Relaxed structures: Ge5Sn

One point defect at a time was put into Ge5Sn: Sn vacancy; Ge vacancy (site 1 of 5). The perfect cell has 24 atoms. Its lattice was held, and the atoms relaxed.

A neutral Sn vacancy in Ge5Sn (P2/m), 24-atom cell, relaxed in PBEsol (GPAW):
23
Lattice="0 -8.2468 0 7.1524 -4.1234 0.0019 0.0027 4.1234 10.0877" pbc="T T T"
Ge 3.477 -6.122 1.091
Ge 3.477 -2.125 1.091
Ge 0.089 -4.123 1.248
Ge 0.07 0 1.237
Sn 4.708 -8.247 2.044
Ge 1.214 -6.207 2.097
Ge 1.214 -2.039 2.097
Sn 4.778 -4.123 2.175
Ge 1.237 -6.233 4.642
Ge 1.237 -2.014 4.642
Ge 4.73 -8.247 4.756
Ge 4.802 -4.123 4.799
Ge 2.37 -4.123 5.369
Ge 6.01 -6.214 5.512
Ge 6.01 -2.033 5.512
Ge 2.395 0 5.707
Ge 5.957 -6.245 8.022
Sn 2.502 -4.123 7.996
Ge 5.957 -2.002 8.022
Ge 3.535 -6.541 8.683
Ge 3.535 -1.705 8.683
Ge 0.026 -4.123 8.851
Ge 7.008 -4.123 8.856

A neutral Ge vacancy (site 1 of 5) in Ge5Sn (P2/m), 24-atom cell, relaxed in PBEsol (GPAW):
23
Lattice="0 -8.2468 0 7.1524 -4.1234 0.0019 0.0027 4.1234 10.0877" pbc="T T T"
Ge 3.595 -6.154 1.108
Ge 0.281 -4.123 1.137
Ge 3.595 -2.093 1.108
Ge 0.179 0 1.185
Sn 4.899 -8.247 2.012
Ge 1.313 -6.206 2.07
Ge 1.313 -2.04 2.07
Sn 4.88 -4.123 2.152
Ge 1.239 -6.199 4.601
Ge 1.239 -2.048 4.601
Ge 4.701 -8.247 4.739
Ge 4.866 -4.123 4.774
Ge 2.425 -4.123 5.344
Ge 6.02 -6.247 5.492
Ge 6.02 -1.999 5.492
Ge 2.31 0 5.661
Ge 6.076 -6.217 7.992
Sn 2.56 -4.123 7.975
Ge 6.076 -2.03 7.992
Sn 0.659 0 8.478
Ge 3.655 -6.474 8.718
Ge 3.655 -1.773 8.718
Ge 0.069 -4.123 8.79
